Relaxed structures: Ga3AlAsP2Sb

In Ga3AlAsP2Sb, one Al atom in 4 was replaced by Be, Si or Hg. All runs used one cell of 32 atoms, in which the atoms and the lattice relaxed.

Be substituting for Al in Ga3AlAsP2Sb (Aem2), 1 in 4, relaxed in PBEsol:
32
Lattice="-7.8151 0 0 3.9076 -7.9927 -5.6902 -3.9076 -7.9909 5.6877" pbc="T T T"
P -3.797 -7.994 -4.182
P -0.11 -7.994 -4.182
Be -1.954 -8.05 -2.971
Al 1.954 -7.951 -2.996
Ga -5.861 -12.057 -2.576
Ga -1.954 -11.887 -2.555
Ga -5.861 -4.064 -2.58
Ga -1.954 -3.96 -2.545
As -1.954 -6.204 -1.564
P -1.954 -9.758 -1.544
As -5.861 -9.893 -1.449
P -5.861 -6.118 -1.441
Ga -3.817 -9.811 -0.093
Ga -0.091 -9.811 -0.093
Ga -3.91 -6.168 -0.094
Ga 0.003 -6.168 -0.094
Ga -7.759 -14.197 0.005
Ga -3.963 -14.197 0.005
Ga -3.866 -1.785 0.006
Ga -0.042 -1.785 0.006
Sb -7.809 -11.971 1.379
Sb -3.914 -11.971 1.379
P -7.816 -7.99 1.395
P -3.906 -7.99 1.395
Sb -7.811 -4.009 1.381
Sb -3.911 -4.009 1.381
Al -5.861 -8.03 2.747
Al -1.954 -7.952 2.744
As -9.769 -9.903 4.265
P -5.861 -9.874 4.284
P -9.769 -6.111 4.273
As -5.861 -6.076 4.277

Si substituting for Al in Ga3AlAsP2Sb (Aem2), 1 in 4, relaxed in PBEsol:
32
Lattice="-8.1024 0 0 4.0512 -8.0097 -5.5709 -4.0512 -8.0068 5.5668" pbc="T T T"
P -4.014 -8.012 -4.111
P -0.037 -8.012 -4.111
Si -2.026 -8.05 -2.918
Al 2.026 -7.972 -2.886
Ga -6.077 -12.101 -2.581
Ga -2.026 -11.971 -2.605
Ga -6.077 -4.066 -2.583
Ga -2.026 -3.893 -2.607
P -2.026 -9.846 -1.464
As -2.026 -6.126 -1.454
As -6.077 -9.94 -1.41
P -6.077 -6.115 -1.402
Ga -4.001 -9.82 -0.093
Ga -0.05 -9.82 -0.093
Ga -4.109 -6.193 -0.084
Ga 0.058 -6.193 -0.084
Ga -8.031 -14.173 -0.029
Ga -4.123 -14.173 -0.029
Ga -4.017 -1.845 -0.029
Ga -0.034 -1.845 -0.029
Sb -8.116 -11.984 1.377
Sb -4.037 -11.984 1.377
P -8.101 -8.009 1.401
P -4.053 -8.009 1.401
Sb -8.116 -4.03 1.382
Sb -4.037 -4.03 1.382
Al -6.077 -8.044 2.698
Al -2.026 -7.974 2.685
As -10.128 -9.93 4.188
P -6.077 -9.877 4.226
P -10.128 -6.126 4.194
As -6.077 -6.101 4.226

Hg substituting for Al in Ga3AlAsP2Sb (Aem2), 1 in 4, relaxed in PBEsol:
32
Lattice="-7.9131 0 0 3.9566 -8.0569 -5.7468 -3.9566 -8.0581 5.7483" pbc="T T T"
P -4.031 -8.051 -4.403
P 0.074 -8.051 -4.403
Hg -1.978 -8.149 -3.002
Al 1.978 -8.007 -3.015
Ga -5.935 -12.138 -2.625
Ga -1.978 -11.988 -2.573
Ga -5.935 -4.103 -2.621
Ga -1.978 -3.997 -2.567
As -5.935 -9.975 -1.448
P -5.935 -6.158 -1.437
As -1.978 -6.087 -1.367
P -1.978 -10.026 -1.33
Ga -3.979 -14.274 -0.077
Ga 0.022 -14.274 -0.077
Ga -3.878 -1.833 -0.075
Ga -0.079 -1.833 -0.075
Ga -3.92 -9.938 -0.008
Ga -0.037 -9.938 -0.008
Ga -7.861 -6.173 -0.017
Ga -4.009 -6.173 -0.017
Sb -7.884 -12.124 1.434
Sb -3.985 -12.124 1.434
P -7.912 -8.054 1.42
P -3.958 -8.054 1.42
Sb -7.887 -3.989 1.43
Sb -3.983 -3.989 1.43
Al -5.935 -8.097 2.755
Al -1.978 -8.015 2.77
P -5.935 -9.97 4.25
As -5.935 -6.119 4.242
As -9.891 -9.99 4.292
P -9.891 -6.146 4.293
